Crystal record: TaPtAs2I2 (Pm)

TaPtAs2I2 was built from TaPtAs2Br2 (Pm; itself made from PtSe2 by substitution) by replacing Br by I.

Method
The geometry is from PBE+D3(BJ) (GPAW, 500 eV cutoff) under symmetry constraints.

Computing times, on virtual CPUs of a shared server
Method | k-points | One run
PBE+D3(BJ) (GPAW) | 5×11×7 | 3.4 min on 4 CPUs
MS2 (VASP) | 5×11×7 | not given
One run is the wall time to compute the 6-atom cell from scratch, at fixed geometry with those k-points, plus any analysis of its bands, orbitals and charges, which differs between methods.

The cell's proportions changed by 62% as it relaxed. The density of states is a broadened average over interpolated bands, and can be 20% or more from the value at the Fermi level itself. The formation energy's elemental references include the I2 molecule.

Structure
{"space_group": "Pm (No. 6)", "abc_angstrom": [6.165, 3.654, 6.635], "angles": [90, 90.11, 90], "sites": [["As", "1a", 0.4094, 0, 0.8403], ["As", "1b", 0.8642, 0.5, 0.6845], ["I", "1b", 0.0433, 0.5, 0.2207], ["I", "1a", 0.5408, 0, 0.3436], ["Ta", "1b", 0.6387, 0.5, 0.0123], ["Pt", "1a", 0.0037, 0, 0.8986]]}

Properties
Formation energy (eV/atom): PBE+D3(BJ) gives −0.237
Volume per atom (Å³): PBE+D3(BJ) gives 24.92
Density of states at E_F (states/eV per atom): PBE+D3(BJ) gives 0.41

It has no band gap in PBE+D3(BJ), and the states at the Fermi level are mainly Ta d, As p and Pt d.